Relaxed structures: Al2SnWO8

In Al2SnWO8, one Sn atom in 4 was replaced by Sb or Bi. All runs used one cell of 48 atoms, in which the atoms and the lattice relaxed.

Al2SnWO8 (Cm), relaxed in HSE06:
{"group": "Cm", "cell": {"a": 12.156, "b": 3.773, "c": 6.454, "beta": 107.49}, "sites": [["Al", "2a", 0.2026, 0, 0.8211], ["Al", "2a", 0.3008, 0.5, 0.1795], ["O", "2a", 0.065, 0, 0.8816], ["O", "2a", 0.1324, 0.5, 0.2068], ["O", "2a", 0.1406, 0, 0.5095], ["O", "2a", 0.2361, 0.5, 0.8677], ["O", "2a", 0.2567, 0, 0.1481], ["O", "2a", 0.355, 0, 0.8074], ["O", "2a", 0.3604, 0.5, 0.4544], ["O", "2a", 0.4511, 0.5, 0.1427], ["Sn", "2a", 0.3935, 0.5, 0.7579], ["W", "2a", 0.1057, 0, 0.2234]]}

Al2SnWO8 (Cm), relaxed in r2SCAN:
{"group": "Cm", "cell": {"a": 12.169, "b": 3.779, "c": 6.465, "beta": 107.59}, "sites": [["Al", "2a", 0.2024, 0, 0.8203], ["Al", "2a", 0.3007, 0.5, 0.1794], ["O", "2a", 0.0652, 0, 0.8813], ["O", "2a", 0.1329, 0.5, 0.207], ["O", "2a", 0.1408, 0, 0.5108], ["O", "2a", 0.2352, 0.5, 0.867], ["O", "2a", 0.2574, 0, 0.1481], ["O", "2a", 0.3552, 0, 0.8087], ["O", "2a", 0.3609, 0.5, 0.4545], ["O", "2a", 0.4503, 0.5, 0.1417], ["Sn", "2a", 0.3932, 0.5, 0.7583], ["W", "2a", 0.1057, 0, 0.223]]}

Al2SnWO8 (Cm), relaxed in r2SCAN+D3(BJ)-ATM:
{"group": "Cm", "cell": {"a": 12.144, "b": 3.774, "c": 6.456, "beta": 107.61}, "sites": [["Al", "2a", 0.2023, 0, 0.8202], ["Al", "2a", 0.3007, 0.5, 0.1791], ["O", "2a", 0.0652, 0, 0.8815], ["O", "2a", 0.1331, 0.5, 0.2072], ["O", "2a", 0.1406, 0, 0.5112], ["O", "2a", 0.2349, 0.5, 0.8666], ["O", "2a", 0.2577, 0, 0.1483], ["O", "2a", 0.3553, 0, 0.8089], ["O", "2a", 0.3613, 0.5, 0.4543], ["O", "2a", 0.45, 0.5, 0.1414], ["Sn", "2a", 0.3931, 0.5, 0.7582], ["W", "2a", 0.1057, 0, 0.2232]]}

Sb substituting for Sn in Al2SnWO8 (Cm), 1 in 4, spin-polarized, relaxed in HSE06:
48
Lattice="1.9453 3.7867 -6.1319 1.9453 -3.7867 -6.1319 -12.1079 0 -0.032" pbc="T T T"
O 2.889 0 -11.485
O -5.291 0 -11.42
Al 1.079 0 -11.16
O -0.806 0 -11.092
Sb -7.372 0 -10.946
O 1.231 0 -9.282
O -7.539 0 -9.093
O -1.529 -1.921 -8.92
O -1.529 1.921 -8.92
W -4.955 -1.9 -7.518
W 1.113 0 -7.521
W -4.955 1.9 -7.518
O 0.746 -1.845 -7.359
O -5.352 0 -7.448
O 0.746 1.845 -7.359
Al -7.398 0 -7.342
Al -1.307 -1.875 -7.23
Al -1.307 1.875 -7.23
O -6.95 -1.885 -7.069
O -9.244 0 -7.068
O -6.95 1.885 -7.069
O -3.24 -1.881 -7.026
O -0.894 0 -7.039
O -3.24 1.881 -7.026
O -5.13 -1.881 -5.423
O 0.937 0 -5.406
O -5.13 1.881 -5.423
O -1.174 -1.896 -5.311
O -7.261 0 -5.33
O -1.174 1.896 -5.311
Al -6.904 -1.869 -5.051
Al -6.904 1.869 -5.051
O -2.734 0 -4.969
Al -0.85 0 -5.048
O -8.795 -1.918 -4.939
O -8.795 1.918 -4.939
Sn -3.278 -1.889 -4.653
Sn -9.351 0 -4.698
Sn -3.278 1.889 -4.653
O -0.678 0 -3.16
O -6.763 -1.87 -3.147
O -6.763 1.87 -3.147
O -9.55 0 -2.834
W -0.91 0 -1.426
O -7.272 0 -1.268
Al -9.396 0 -1.145
O -2.832 0 -0.886
O -11.177 0 -0.74

Sb substituting for Sn in Al2SnWO8 (Cm), 1 in 4, spin-polarized, relaxed in PBEsol:
48
Lattice="1.966 3.7966 -6.1458 1.966 -3.7966 -6.1458 -12.1565 0 -0.0066" pbc="T T T"
O 2.933 0 -11.505
O -5.288 0 -11.438
Al 1.119 0 -11.162
O -0.765 0 -11.122
Sb -7.369 0 -10.916
O 1.256 0 -9.3
O -7.584 0 -9.064
O -1.485 -1.938 -8.934
O -1.485 1.938 -8.934
W -4.982 -1.9 -7.519
W 1.094 0 -7.526
W -4.982 1.9 -7.519
O 0.848 -1.897 -7.378
O -5.35 0 -7.435
O 0.848 1.897 -7.378
Al -7.445 0 -7.308
Al -1.34 -1.888 -7.234
Al -1.34 1.888 -7.234
O -6.978 -1.891 -7.067
O -0.889 0 -7.063
O -6.978 1.891 -7.067
O -3.234 -1.9 -7.029
O -9.271 0 -7.004
O -3.234 1.9 -7.029
O -5.145 -1.895 -5.419
O 0.925 0 -5.423
O -5.145 1.895 -5.419
O -1.148 -1.9 -5.324
O -7.262 0 -5.315
O -1.148 1.9 -5.324
Al -6.916 -1.873 -5.032
O -2.725 0 -4.993
Al -0.847 0 -5.036
Al -6.916 1.873 -5.032
O -8.813 -1.926 -4.944
O -8.813 1.926 -4.944
Sn -3.284 -1.896 -4.668
Sn -9.385 0 -4.713
Sn -3.284 1.896 -4.668
O -6.786 -1.884 -3.154
O -0.684 0 -3.154
O -6.786 1.884 -3.154
O -9.632 0 -2.838
W -0.892 0 -1.396
O -7.324 0 -1.265
Al -9.41 0 -1.143
O -2.824 0 -0.88
O -11.242 0 -0.756

Sb substituting for Sn in Al2SnWO8 (Cm), 1 in 4, spin-polarized, relaxed in r2SCAN:
48
Lattice="1.9559 3.7915 -6.1419 1.9559 -3.7915 -6.1419 -12.121 0 -0.0153" pbc="T T T"
O 2.906 0 -11.494
O -5.276 0 -11.433
Al 1.1 0 -11.163
O -0.789 0 -11.108
Sb -7.364 0 -10.942
O 1.245 0 -9.299
O -7.537 0 -9.086
O -1.498 -1.929 -8.926
O -1.498 1.929 -8.926
W -4.955 -1.9 -7.522
W 1.101 0 -7.529
W -4.955 1.9 -7.522
O 0.793 -1.867 -7.361
O -5.343 0 -7.448
O 0.793 1.867 -7.361
Al -7.417 0 -7.333
Al -1.314 -1.883 -7.231
Al -1.314 1.883 -7.231
O -6.957 -1.888 -7.072
O -6.957 1.888 -7.072
O -3.227 -1.887 -7.026
O -9.242 0 -7.033
O -0.898 0 -7.049
O -3.227 1.887 -7.026
O -5.131 -1.887 -5.421
O 0.927 0 -5.409
O -5.131 1.887 -5.421
O -1.162 -1.897 -5.315
O -7.247 0 -5.324
O -1.162 1.897 -5.315
Al -6.905 -1.871 -5.046
O -2.733 0 -4.979
Al -0.848 0 -5.043
Al -6.905 1.871 -5.046
O -8.796 -1.922 -4.939
O -8.796 1.922 -4.939
Sn -3.275 -1.892 -4.658
Sn -9.357 0 -4.713
Sn -3.275 1.892 -4.658
O -6.764 -1.876 -3.151
O -0.678 0 -3.167
O -6.764 1.876 -3.151
O -9.555 0 -2.839
W -0.912 0 -1.422
O -7.282 0 -1.266
Al -9.406 0 -1.145
O -2.841 0 -0.877
O -11.194 0 -0.741

Sb substituting for Sn in Al2SnWO8 (Cm), 1 in 4, spin-polarized, relaxed in r2SCAN+D3(BJ)-ATM:
48
Lattice="1.9537 3.7853 -6.1347 1.9537 -3.7853 -6.1347 -12.0937 0 -0.0109" pbc="T T T"
O 2.903 0 -11.481
O -5.257 0 -11.413
Al 1.103 0 -11.15
O -0.785 0 -11.095
Sb -7.344 0 -10.925
O 1.249 0 -9.29
O -7.519 0 -9.071
O -1.498 -1.928 -8.914
O -1.498 1.928 -8.914
W -4.94 -1.897 -7.511
W 1.104 0 -7.521
W -4.94 1.897 -7.511
O 0.786 -1.862 -7.35
O -5.329 0 -7.437
O 0.786 1.862 -7.35
Al -7.394 0 -7.32
Al -1.306 -1.88 -7.22
Al -1.306 1.88 -7.22
O -6.941 -1.885 -7.061
O -6.941 1.885 -7.061
O -3.214 -1.885 -7.014
O -9.218 0 -7.024
O -0.896 0 -7.041
O -3.214 1.885 -7.014
O -5.117 -1.884 -5.414
O 0.929 0 -5.403
O -5.117 1.884 -5.414
O -1.154 -1.894 -5.304
O -7.227 0 -5.313
O -1.154 1.894 -5.304
Al -6.887 -1.868 -5.037
O -2.726 0 -4.974
Al -0.843 0 -5.037
Al -6.887 1.868 -5.037
O -8.775 -1.918 -4.93
O -8.775 1.918 -4.93
Sn -9.333 0 -4.7
Sn -3.265 -1.889 -4.649
Sn -3.265 1.889 -4.649
O -0.67 0 -3.165
O -6.745 -1.872 -3.147
O -6.745 1.872 -3.147
O -9.538 0 -2.829
W -0.909 0 -1.423
O -7.269 0 -1.262
Al -9.383 0 -1.138
O -2.838 0 -0.876
O -11.168 0 -0.736

Bi substituting for Sn in Al2SnWO8 (Cm), 1 in 4, spin-polarized, relaxed in HSE06:
48
Lattice="1.9925 3.7802 -6.1831 1.9925 -3.7802 -6.1831 -12.2703 0 0.0098" pbc="T T T"
O 2.873 0 -11.678
O -5.219 0 -11.581
Al 1.093 0 -11.275
O -0.769 0 -11.187
Bi -7.504 0 -10.742
O 1.27 0 -9.308
O -1.526 -1.864 -9.001
O -1.526 1.864 -9.001
O -7.959 0 -8.83
W -4.973 -1.896 -7.573
W -4.973 1.896 -7.573
O -5.403 0 -7.502
W 1.123 0 -7.543
O 0.757 -1.892 -7.449
O 0.757 1.892 -7.449
Al -1.345 -1.896 -7.304
Al -1.345 1.896 -7.304
Al -7.416 0 -7.197
O -6.961 -1.902 -7.103
O -3.252 -1.856 -7.085
O -0.86 0 -7.083
O -6.961 1.902 -7.103
O -3.252 1.856 -7.085
O -9.448 0 -6.961
O -5.136 -1.884 -5.471
O -5.136 1.884 -5.471
O -1.191 -1.895 -5.368
O -7.201 0 -5.36
O 0.929 0 -5.407
O -1.191 1.895 -5.368
Al -6.919 -1.893 -5.078
Al -0.868 0 -5.078
Al -6.919 1.893 -5.078
O -8.795 -1.824 -4.99
O -2.749 0 -4.996
O -8.795 1.824 -4.99
Sn -3.303 -1.886 -4.684
Sn -9.477 0 -4.673
Sn -3.303 1.886 -4.684
O -6.821 -1.913 -3.154
O -0.775 0 -3.156
O -6.821 1.913 -3.154
O -9.619 0 -2.796
W -0.868 0 -1.389
O -7.273 0 -1.308
Al -9.485 0 -1.093
O -11.41 0 -0.95
O -2.9 0 -0.939

Bi substituting for Sn in Al2SnWO8 (Cm), 1 in 4, spin-polarized, relaxed in PBEsol:
48
Lattice="2.0174 3.7914 -6.1947 2.0174 -3.7914 -6.1947 -12.3174 0 0.044" pbc="T T T"
O 2.924 0 -11.7
O -5.184 0 -11.567
Al 1.142 0 -11.27
O -0.729 0 -11.218
Bi -7.482 0 -10.723
O 1.293 0 -9.33
O -1.549 -1.866 -9.005
O -1.549 1.866 -9.005
O -8.024 0 -8.811
W -4.978 -1.9 -7.557
W -4.978 1.9 -7.557
O 0.77 -1.898 -7.465
O -5.417 0 -7.504
W 1.14 0 -7.545
O 0.77 1.898 -7.465
Al -1.328 -1.903 -7.303
Al -1.328 1.903 -7.303
Al -7.429 0 -7.183
O -6.974 -1.908 -7.094
O -3.239 -1.861 -7.076
O -0.851 0 -7.087
O -6.974 1.908 -7.094
O -3.239 1.861 -7.076
O -9.458 0 -6.943
O -5.137 -1.889 -5.469
O -5.137 1.889 -5.469
O -1.16 -1.9 -5.36
O 0.952 0 -5.426
O -1.16 1.9 -5.36
O -7.19 0 -5.338
Al -6.922 -1.897 -5.053
Al -0.847 0 -5.067
Al -6.922 1.897 -5.053
O -8.802 -1.825 -5.002
O -2.732 0 -5.011
O -8.802 1.825 -5.002
Sn -3.29 -1.892 -4.678
Sn -3.29 1.892 -4.678
Sn -9.489 0 -4.649
O -0.765 0 -3.161
O -6.84 -1.918 -3.146
O -6.84 1.918 -3.146
O -9.692 0 -2.77
W -0.869 0 -1.373
O -7.309 0 -1.296
Al -9.515 0 -1.062
O -11.442 0 -0.903
O -2.911 0 -0.933

Bi substituting for Sn in Al2SnWO8 (Cm), 1 in 4, spin-polarized, relaxed in r2SCAN:
48
Lattice="2.0085 3.7854 -6.1955 2.0085 -3.7854 -6.1955 -12.281 0 0.0382" pbc="T T T"
O 2.906 0 -11.696
O -5.176 0 -11.583
Al 1.126 0 -11.281
O -0.742 0 -11.211
Bi -7.478 0 -10.721
O 1.288 0 -9.33
O -1.516 -1.865 -9.009
O -1.516 1.865 -9.009
O -7.998 0 -8.811
W -4.962 -1.897 -7.571
W 1.136 0 -7.552
W -4.962 1.897 -7.571
O 0.767 -1.895 -7.46
O -5.41 0 -7.51
O 0.767 1.895 -7.46
Al -1.331 -1.9 -7.308
Al -1.331 1.9 -7.308
Al -7.412 0 -7.188
O -6.96 -1.906 -7.101
O -3.231 -1.852 -7.081
O -0.854 0 -7.088
O -6.96 1.906 -7.101
O -3.231 1.852 -7.081
O -9.435 0 -6.937
O -5.128 -1.882 -5.469
O -5.128 1.882 -5.469
O -1.168 -1.898 -5.365
O 0.941 0 -5.413
O -1.168 1.898 -5.365
O -7.184 0 -5.347
Al -6.909 -1.898 -5.065
Al -0.853 0 -5.074
Al -6.909 1.898 -5.065
O -8.786 -1.826 -4.995
O -2.736 0 -5.002
O -8.786 1.826 -4.995
Sn -3.288 -1.889 -4.684
Sn -9.465 0 -4.66
Sn -3.288 1.889 -4.684
O -6.818 -1.917 -3.153
O -0.767 0 -3.163
O -6.818 1.917 -3.153
O -9.621 0 -2.778
W -0.864 0 -1.383
O -7.272 0 -1.296
Al -9.496 0 -1.071
O -11.406 0 -0.919
O -2.909 0 -0.933

Bi substituting for Sn in Al2SnWO8 (Cm), 1 in 4, spin-polarized, relaxed in r2SCAN+D3(BJ)-ATM:
48
Lattice="2.0086 3.7792 -6.1874 2.0086 -3.7792 -6.1874 -12.2515 0 0.0479" pbc="T T T"
O 2.913 0 -11.679
O -5.148 0 -11.558
Al 1.136 0 -11.263
O -0.731 0 -11.196
Bi -7.446 0 -10.693
O 1.293 0 -9.318
O -1.511 -1.86 -8.993
O -1.511 1.86 -8.993
O -7.987 0 -8.791
W -4.945 -1.893 -7.557
W -4.945 1.893 -7.557
O -5.392 0 -7.499
W 1.139 0 -7.542
O 0.77 -1.892 -7.449
O 0.77 1.892 -7.449
Al -1.322 -1.897 -7.294
Al -1.322 1.897 -7.294
Al -7.397 0 -7.17
O -6.942 -1.901 -7.087
O -3.215 -1.85 -7.065
O -0.849 0 -7.078
O -6.942 1.901 -7.087
O -3.215 1.85 -7.065
O -9.404 0 -6.916
O -5.11 -1.877 -5.458
O -5.11 1.877 -5.458
O -1.156 -1.895 -5.352
O 0.944 0 -5.406
O -1.156 1.895 -5.352
O -7.161 0 -5.331
Al -6.887 -1.894 -5.052
Al -0.845 0 -5.064
Al -6.887 1.894 -5.052
O -8.762 -1.824 -4.985
O -2.725 0 -4.993
O -8.762 1.824 -4.985
Sn -3.274 -1.886 -4.672
Sn -3.274 1.886 -4.672
Sn -9.436 0 -4.643
O -0.758 0 -3.158
O -6.797 -1.913 -3.145
O -6.797 1.913 -3.145
O -9.603 0 -2.766
W -0.858 0 -1.38
O -7.263 0 -1.289
Al -9.468 0 -1.06
O -11.373 0 -0.904
O -2.903 0 -0.929
